Relaxed structures: SnPbS2

Films of SnPbS2 with (110) faces were cut to different thicknesses. Each has the bulk's composition, and bare surfaces. Indices refer to the conventional cell of the ordered crystal (P4/mmm). On the cubic axes of the simpler crystal in which Sn and Pb aren't told apart, (110) is of the type {100}. The in-plane lattice was held at the bulk's, and all atoms relaxed.

The (110) surface of SnPbS2 (P4/mmm), 5.8 Å film, relaxed in PBEsol (VASP):
8
Lattice="5.8249 0 0 0 5.8281 0 0 0 15.915" pbc="T T F"
Pb 2.912 0 6.486
Sn 0 2.914 6.594
S 0 0 6.783
S 2.912 2.914 6.777
S 2.912 0 9.137
S 0 2.914 9.132
Sn 0 0 9.321
Pb 2.912 2.914 9.429

The (110) surface of SnPbS2 (P4/mmm), 8.7 Å film, relaxed in PBEsol (VASP):
12
Lattice="5.8249 0 0 0 5.8281 0 0 0 18.8299" pbc="T T F"
Pb 2.912 0 6.57
S 2.912 2.914 6.57
S 0 0 6.663
Sn 0 2.914 6.652
Sn 0 0 9.415
S 2.912 0 9.415
S 0 2.914 9.415
Pb 2.912 2.914 9.415
S 0 0 12.167
Sn 0 2.914 12.178
Pb 2.912 0 12.26
S 2.912 2.914 12.26

The (110) surface of SnPbS2 (P4/mmm), 11.7 Å film, relaxed in PBEsol (VASP):
16
Lattice="5.8249 0 0 0 5.8281 0 0 0 21.7449" pbc="T T F"
Pb 2.912 0 6.418
Sn 0 2.914 6.499
S 2.912 2.914 6.615
S 0 0 6.668
S 2.912 0 9.111
S 0 2.914 9.061
Sn 0 0 9.234
Pb 2.912 2.914 9.325
Pb 2.912 0 12.42
Sn 0 2.914 12.51
S 2.912 2.914 12.634
S 0 0 12.683
S 2.912 0 15.13
S 0 2.914 15.077
Sn 0 0 15.246
Pb 2.912 2.914 15.327

The (110) surface of SnPbS2 (P4/mmm), 14.6 Å film, relaxed in PBEsol (VASP):
20
Lattice="5.8249 0 0 0 5.8281 0 0 0 24.6598" pbc="T T F"
Pb 2.912 0 6.537
S 2.912 2.914 6.587
S 0 0 6.711
Sn 0 2.914 6.651
S 2.912 0 9.313
S 0 2.914 9.32
Sn 0 0 9.363
Pb 2.912 2.914 9.368
S 0 0 12.33
Pb 2.912 0 12.33
Sn 0 2.914 12.33
S 2.912 2.914 12.33
Sn 0 0 15.297
S 2.912 0 15.347
S 0 2.914 15.339
Pb 2.912 2.914 15.292
S 0 0 17.949
Sn 0 2.914 18.009
Pb 2.912 0 18.122
S 2.912 2.914 18.073
